Relaxed structures: YPO4

In YPO4, a fraction x of the Y atoms was replaced by In. Every composition used one cell of 12 atoms with 2 of these sites, and the atoms and the lattice relaxed.

YPO4 (I41/amd), relaxed in LDA (Quantum ESPRESSO):
{"group": "I4_1/amd", "origin": 2, "cell": {"a": 6.814, "c": 5.963}, "sites": [["O", "16h", 0, 0.0736, 0.7138], ["P", "4a", 0, 0.25, 0.875], ["Y", "4b", 0, 0.25, 0.375]]}

YInP2O8 (I-4m2), relaxed in PBEsol (VASP):
{"group": "I-4m2", "cell": {"a": 6.815, "c": 5.943}, "sites": [["In", "2c", 0, 0.5, 0.25], ["O", "8i", 0, 0.1775, 0.3365], ["O", "8i", 0, 0.3247, 0.9161], ["P", "2b", 0, 0, 0.5], ["P", "2d", 0, 0.5, 0.75], ["Y", "2a", 0, 0, 0]]}

YInP2O8 (I-4m2), relaxed in LDA (Quantum ESPRESSO):
{"group": "I-4m2", "cell": {"a": 6.729, "c": 5.901}, "sites": [["In", "2c", 0, 0.5, 0.25], ["O", "8i", 0, 0.179, 0.3366], ["O", "8i", 0, 0.324, 0.9166], ["P", "2b", 0, 0, 0.5], ["P", "2d", 0, 0.5, 0.75], ["Y", "2a", 0, 0, 0]]}
